Relaxed structures: Ni6Ge2Si

In Ni6Ge2Si, one Ni atom in 18 (13-fold site) was replaced by Fe, Cu or Pt. All runs used one cell of 27 atoms, in which the atoms and the lattice relaxed.

Ni6Ge2Si (P-62m), relaxed in PBEsol:
{"group": "P-62m", "cell": {"a": 6.421, "c": 2.841}, "sites": [["Ge", "2d", "1/3", "2/3", 0.5], ["Ni", "3f", 0, 0.3724, 0], ["Ni", "3g", 0, 0.7217, 0.5], ["Si", "1a", 0, 0, 0]]}

Fe substituting for Ni (13-fold site) in Ni6Ge2Si (P-62m), 1 in 18, spin-polarized, relaxed in PBEsol:
27
Lattice="6.4774 0 2.7965 -3.2379 5.6019 2.7946 -3.2379 -5.6019 2.7946" pbc="T T T"
Si -0.005 0 1.367
Ge -0.005 -3.713 2.799
Ge -3.227 -1.863 2.795
Ni -0.902 -1.546 2.802
Ni 1.791 0 2.774
Ni -0.902 1.546 2.802
Ge -3.227 1.863 2.795
Ge -0.005 3.713 2.799
Ni -2.046 -3.517 4.18
Ni 1.206 -2.067 4.207
Ni -2.389 0 4.223
Si 0.012 0 4.225
Ni 4.077 0 4.165
Ni 1.206 2.067 4.207
Ni -2.046 3.517 4.18
Ni 2.327 -4.018 5.579
Ge -0.009 -3.737 5.58
Ni -0.912 -1.586 5.6
Ni -4.647 0 5.595
Ni 1.841 0 5.606
Ni -0.912 1.586 5.6
Ge -0.009 3.737 5.58
Ni 2.327 4.018 5.579
Ni 1.204 -2.082 6.989
Fe -2.415 0 6.979
Si 0.009 0 6.991
Ni 1.204 2.082 6.989

Cu substituting for Ni (13-fold site) in Ni6Ge2Si (P-62m), 1 in 18, relaxed in PBEsol:
27
Lattice="6.395 0 2.8911 -3.1963 5.536 2.8885 -3.1963 -5.536 2.8885" pbc="T T T"
Si 0.021 0 1.371
Ni -0.879 -1.478 2.831
Ni -0.879 1.478 2.831
Ge 0.016 -3.633 2.852
Ge 3.15 -1.902 2.937
Ni 1.757 0 2.858
Ge 3.15 1.902 2.937
Ge 0.016 3.633 2.852
Ni -1.973 -3.453 4.298
Ni 1.151 -2.065 4.341
Ni -2.387 0 4.324
Si -0.011 0 4.323
Ni 3.979 0 4.292
Ni 1.151 2.065 4.341
Ni -1.973 3.453 4.298
Ni 2.279 -3.977 5.768
Ge 3.197 -1.832 5.771
Ni -0.886 -1.457 5.847
Ni -4.515 0 5.822
Ni 1.754 0 5.767
Ni -0.886 1.457 5.847
Ge 3.197 1.832 5.771
Ni 2.279 3.977 5.768
Ni 1.207 -2.057 7.251
Cu -2.389 0 7.279
Si 0.09 0 7.309
Ni 1.207 2.057 7.251

Cu substituting for Ni (13-fold site) in Ni6Ge2Si (P-62m), 1 in 18, relaxed in r2SCAN (doubtful: it relaxed to a cell whose proportions differ from the given one's by over 8%):
27
Lattice="6.1767 0 3.1428 -3.0872 5.3786 3.1401 -3.0872 -5.3786 3.1401" pbc="T T T"
Si 0.02 0 1.54
Ni -0.807 -1.371 3.104
Ni -0.807 1.371 3.104
Ge 3.052 -1.836 3.226
Ni 1.602 0 3.154
Ge 3.052 1.836 3.226
Ni -1.859 -3.318 4.699
Ni 1.111 -2.084 4.729
Ni -2.384 0 4.706
Si -0.042 0 4.712
Ni 3.813 0 4.672
Ni 1.111 2.084 4.729
Ni -1.859 3.318 4.699
Ge -3.08 -1.839 6.231
Ni 1.613 0 6.229
Ge -3.08 1.839 6.231
Ni 2.28 -3.975 6.259
Ge 3.091 -1.795 6.253
Ni -0.817 -1.358 6.341
Ni -4.502 0 6.319
Ni -0.817 1.358 6.341
Ge 3.091 1.795 6.253
Ni 2.28 3.975 6.259
Ni 1.217 -2.045 7.848
Ni 1.217 2.045 7.848
Cu -2.385 0 7.896
Si 0.096 0 7.88

Cu substituting for Ni (13-fold site) in Ni6Ge2Si (P-62m), 1 in 18, relaxed in HSE06 (doubtful: it relaxed to a cell whose proportions differ from the given one's by over 8%):
27
Lattice="6.163 0 3.1347 -3.0803 5.3697 3.1318 -3.0803 -5.3697 3.1318" pbc="T T T"
Si 0.024 0 1.542
Ni -0.804 -1.366 3.099
Ni 1.598 0 3.149
Ni -0.804 1.366 3.099
Ge 3.044 -1.838 3.223
Ge 3.044 1.838 3.223
Ni -1.844 -3.304 4.688
Ni 1.119 -2.092 4.715
Ni -2.39 0 4.693
Si -0.039 0 4.697
Ni 3.791 0 4.666
Ni 1.119 2.092 4.715
Ni -1.844 3.304 4.688
Ni 2.278 -3.976 6.247
Ge -3.074 -1.842 6.205
Ge 3.082 -1.794 6.24
Ni 1.607 0 6.214
Ge -3.074 1.842 6.205
Ge 3.082 1.794 6.24
Ni 2.278 3.976 6.247
Ni -0.814 -1.351 6.317
Ni -4.499 0 6.297
Ni -0.814 1.351 6.317
Ni 1.214 -2.053 7.828
Ni 1.214 2.053 7.828
Cu -2.399 0 7.871
Si 0.098 0 7.856

Pt substituting for Ni (13-fold site) in Ni6Ge2Si (P-62m), 1 in 18, relaxed in PBEsol:
27
Lattice="6.1763 0 3.1548 -3.0882 5.3716 3.1549 -3.0882 -5.3716 3.1549" pbc="T T T"
Si 0.091 0 1.586
Ni -0.79 -1.395 3.115
Ni -0.79 1.395 3.115
Ge 3.067 -1.815 3.281
Ni 1.605 0 3.257
Ge 3.067 1.815 3.281
Ni -1.805 -3.337 4.717
Ni -2.376 0 4.651
Si -0.037 0 4.722
Ni -1.805 3.337 4.717
Ni 1.12 -2.103 4.758
Ni 3.83 0 4.785
Ni 1.12 2.103 4.758
Ge -3.086 -1.821 6.192
Ni -4.561 0 6.237
Ge -3.086 1.821 6.192
Ge 3.082 -1.799 6.295
Ni -0.813 -1.391 6.285
Ni 1.588 0 6.283
Ni -0.813 1.391 6.285
Ge 3.082 1.799 6.295
Ni 2.304 -3.966 6.378
Ni 2.304 3.966 6.378
Ni 1.162 -2.043 7.879
Pt -2.438 0 7.914
Si -0.008 0 7.89
Ni 1.162 2.043 7.879

Pt substituting for Ni (13-fold site) in Ni6Ge2Si (P-62m), 1 in 18, relaxed in r2SCAN:
27
Lattice="6.1211 0 3.2523 -3.0605 5.3187 3.2522 -3.0605 -5.3187 3.2522" pbc="T T T"
Si 0.07 0 1.635
Ni -0.771 -1.354 3.225
Ni -0.771 1.354 3.225
Ni 1.561 0 3.329
Ge 3.043 -1.796 3.366
Ge 3.043 1.796 3.366
Ni -2.368 0 4.806
Ni -1.805 -3.283 4.866
Ni 1.13 -2.079 4.9
Si -0.024 0 4.869
Ni 3.78 0 4.929
Ni 1.13 2.079 4.9
Ni -1.805 3.283 4.866
Ge -3.062 -1.801 6.398
Ni -4.555 0 6.449
Ge -3.062 1.801 6.398
Ge 3.056 -1.781 6.492
Ni -0.786 -1.354 6.477
Ni 1.55 0 6.485
Ni -0.786 1.354 6.477
Ge 3.056 1.781 6.492
Ni 2.297 -3.955 6.562
Ni 2.297 3.955 6.562
Ni 1.162 -2.039 8.123
Si 0.001 0 8.132
Ni 1.162 2.039 8.123
Pt -2.423 0 8.151

Pt substituting for Ni (13-fold site) in Ni6Ge2Si (P-62m), 1 in 18, relaxed in HSE06:
27
Lattice="6.1444 0 3.2021 -3.0726 5.3301 3.2028 -3.0726 -5.3301 3.2028" pbc="T T T"
Si 0.057 0 1.605
Ni -0.779 -1.36 3.182
Ni -0.779 1.36 3.182
Ge 3.054 -1.8 3.299
Ni 1.568 0 3.265
Ge 3.054 1.8 3.299
Ni -2.377 0 4.75
Ni -1.833 -3.282 4.791
Ni 1.156 -2.082 4.824
Si -0.015 0 4.798
Ni 3.781 0 4.844
Ni 1.156 2.082 4.824
Ni -1.833 3.282 4.791
Ge -3.077 -1.809 6.312
Ge -3.077 1.809 6.312
Ge 3.071 -1.779 6.4
Ni -0.79 -1.366 6.377
Ni -4.568 0 6.354
Ni 1.566 0 6.395
Ni -0.79 1.366 6.377
Ge 3.071 1.779 6.4
Ni 2.299 -3.953 6.454
Ni 2.299 3.953 6.454
Ni 1.17 -2.054 8.001
Pt -2.426 0 8.021
Si 0.005 0 8.008
Ni 1.17 2.054 8.001
